Relaxed structures: CsW2O6

In CsW2O6, a fraction x of the Cs atoms was replaced by Rb. Every composition used one cell of 18 atoms with 2 of these sites, and the atoms and the lattice relaxed.

CsW2O6 (Fd-3m), unstable to distortion according to a learned potential, relaxed in LDA (VASP):
{"group": "Fd-3m", "origin": 2, "cell": {"a": 10.279}, "sites": [["Cs", "8b", 0.125, 0.125, 0.625], ["O", "48f", 0.0604, 0.375, 0.375], ["W", "16c", 0, 0, 0]]}

CsRbW4O12 (F-43m), unstable to distortion according to a learned potential, relaxed in LDA (VASP):
{"group": "F-43m", "cell": {"a": 10.269}, "sites": [["Cs", "4d", 0.25, 0.25, 0.75], ["O", "24f", 0, 0, 0.3138], ["O", "24g", 0.0647, 0.25, 0.25], ["Rb", "4a", 0, 0, 0], ["W", "16e", 0.125, 0.125, 0.375]]}

RbW2O6 (Fd-3m), unstable to distortion according to a learned potential, relaxed in LDA (VASP):
{"group": "Fd-3m", "origin": 2, "cell": {"a": 10.258}, "sites": [["O", "48f", 0.0611, 0.375, 0.375], ["Rb", "8b", 0.125, 0.125, 0.625], ["W", "16c", 0, 0, 0]]}
